Relaxed structures: PbCdTe2

In PbCdTe2, every Pb atom was replaced by Mg, Zn, Sn or Hg. Each began in the structure of PbCdTe2, and the atoms and the lattice relaxed within its symmetry.

PbCdTe2 (R3m), unstable to distortion according to a learned potential, relaxed in r2SCAN (VASP):
{"group": "R3m", "cell": {"a": 4.643, "c": 26.336}, "sites": [["Cd", "3a", 0, 0, 0.0012], ["Pb", "3a", 0, 0, 0.503], ["Te", "3a", 0, 0, 0.1121], ["Te", "3a", 0, 0, 0.6337]]}

PbCdTe2 (R3m), unstable to distortion according to a learned potential, relaxed in LDA (CP2K):
{"group": "R3m", "cell": {"a": 4.533, "c": 25.89}, "sites": [["Cd", "3a", 0, 0, 0.0017], ["Pb", "3a", 0, 0, 0.5033], ["Te", "3a", 0, 0, 0.1123], ["Te", "3a", 0, 0, 0.6327]]}

MgCdTe2 (R3m), relaxed in LDA (CP2K):
{"group": "R3m", "cell": {"a": 4.553, "c": 22.273}, "sites": [["Cd", "3a", 0, 0, 0.9999], ["Mg", "3a", 0, 0, 0.5002], ["Te", "3a", 0, 0, 0.3756], ["Te", "3a", 0, 0, 0.8742]]}

SnCdTe2 (R3m), unstable to distortion according to a learned potential, relaxed in r2SCAN (VASP):
{"group": "R3m", "cell": {"a": 4.553, "c": 26.954}, "sites": [["Cd", "3a", 0, 0, 0.0021], ["Sn", "3a", 0, 0, 0.5017], ["Te", "3a", 0, 0, 0.1122], ["Te", "3a", 0, 0, 0.6341]]}

SnCdTe2 (R3m), unstable to distortion according to a learned potential, relaxed in PBEsol (VASP):
{"group": "R3m", "cell": {"a": 4.528, "c": 26.24}, "sites": [["Cd", "3a", 0, 0, 0.002], ["Sn", "3a", 0, 0, 0.5029], ["Te", "3a", 0, 0, 0.1124], ["Te", "3a", 0, 0, 0.6327]]}

SnCdTe2 (R3m), unstable to distortion according to a learned potential, relaxed in LDA (CP2K):
{"group": "R3m", "cell": {"a": 4.479, "c": 26.221}, "sites": [["Cd", "3a", 0, 0, 0.0024], ["Sn", "3a", 0, 0, 0.5028], ["Te", "3a", 0, 0, 0.1123], ["Te", "3a", 0, 0, 0.6325]]}

HgCdTe2 (R3m), held on the lattice of PbCdTe2, relaxed in r2SCAN (VASP):
{"group": "R3m", "cell": {"a": 4.643, "c": 26.338}, "sites": [["Cd", "3a", 0, 0, 0.9986], ["Hg", "3a", 0, 0, 0.4951], ["Te", "3a", 0, 0, 0.1271], ["Te", "3a", 0, 0, 0.6291]]}

HgCdTe2 (R3m), held on the lattice of PbCdTe2, relaxed in PBEsol (VASP):
{"group": "R3m", "cell": {"a": 4.6, "c": 25.959}, "sites": [["Cd", "3a", 0, 0, 0.9988], ["Hg", "3a", 0, 0, 0.4991], ["Te", "3a", 0, 0, 0.1265], ["Te", "3a", 0, 0, 0.6256]]}

HgCdTe2 (R3m), held on the lattice of PbCdTe2, relaxed in LDA (CP2K):
{"group": "R3m", "cell": {"a": 4.533, "c": 25.889}, "sites": [["Cd", "3a", 0, 0, 0.9997], ["Hg", "3a", 0, 0, 0.5013], ["Te", "3a", 0, 0, 0.1253], ["Te", "3a", 0, 0, 0.6237]]}
